Computed properties of LiTaN2 (R-3m)

LiTaN2 was derived from CuTaN2 (R-3m) by replacing Cu by Li.

The geometry is from r2SCAN (VASP, 520 eV cutoff) under symmetry constraints. Single-point runs followed with TPSS (VASP). Values from PBE (Quantum ESPRESSO) and the machine-learned potential PET-OMat-S follow a separate relaxation.

Computing times, on virtual CPUs of a shared server
Method | k-points | One run
r2SCAN (VASP) | 11×11×11 | not given
PBE (Quantum ESPRESSO) | 11×11×11 | 2.5 min on 1 CPU
TPSS (VASP) | 11×11×11 | not given
PET-OMat-S | n/a | under 1 s on 1 CPU
One run is the wall time to compute the 4-atom cell from scratch, at fixed geometry with those k-points, plus any analysis of its bands, orbitals and charges, which differs between methods.

A machine-learned potential finds that this structure, once disturbed, distorts and gains at least 171 meV per atom.

The crystal is trigonal (R-3m). Its primitive cell in POSCAR format:
LiTaN2
1.0
-2.7214 -1.5712 0
2.7214 -1.5712 0
0.9071 1.5712 5.8425
N Li Ta
2 1 1
Direct
0.2127 0.1063 0.319
0.7873 0.8937 0.681
0 0 0
0 0.5 0.5

Ta has 6 N at 2.10 Å.

Property | r2SCAN | PBE | PET-OMat-S | TPSS
Band gap (eV) | 1.66 | 1.35 | n/a | 1.41
Formation energy (eV/atom) | −1.076 | −0.888 | −0.940 | n/a
Volume per atom (Å³) | 12.49 | 12.60 | 12.66 | n/a
Harmonic-mean electron mass (m_e) | 0.682 | 0.681 | n/a | 0.688
Harmonic-mean hole mass (m_e) | 0.37 | 0.37 | n/a | 0.35

In r2SCAN the gap is indirect; the valence edge is mainly N p; the conduction edge is mainly Ta d and N p.

At 0 K, PET-OMat-S finds it unstable against strain.